Relaxed structures: Au2AlSn

A uniaxial stress strained Au2AlSn along [0001]. Positive strain is tensile. The atoms and the rest of the lattice relaxed, so that the only stress is the imposed one.

Au2AlSn (P-6m2), -0.75% uniaxial strain along [0001], relaxed in PBEsol (VASP):
{"group": "P-6m2", "cell": {"a": 4.109, "c": 5.53}, "sites": [["Al", "1b", 0, 0, 0.5], ["Au", "2h", "1/3", "2/3", 0.2598], ["Sn", "1e", "2/3", "1/3", 0]]}

Au2AlSn (P-6m2), -1.5% uniaxial strain along [0001], relaxed in PBEsol (VASP):
{"group": "P-6m2", "cell": {"a": 4.12, "c": 5.489}, "sites": [["Al", "1b", 0, 0, 0.5], ["Au", "2h", "1/3", "2/3", 0.2591], ["Sn", "1e", "2/3", "1/3", 0]]}

Au2AlSn (P-6m2), -2.25% uniaxial strain along [0001], relaxed in PBEsol (VASP):
{"group": "P-6m2", "cell": {"a": 4.132, "c": 5.447}, "sites": [["Al", "1b", 0, 0, 0.5], ["Au", "2h", "1/3", "2/3", 0.2584], ["Sn", "1e", "2/3", "1/3", 0]]}

Au2AlSn (P-6m2), -2.25% uniaxial strain along [0001], other dimensions held, relaxed in PBEsol (VASP):
{"group": "P-6m2", "cell": {"a": 4.099, "c": 5.447}, "sites": [["Al", "1b", 0, 0, 0.5], ["Au", "2h", "1/3", "2/3", 0.2588], ["Sn", "1e", "2/3", "1/3", 0]]}
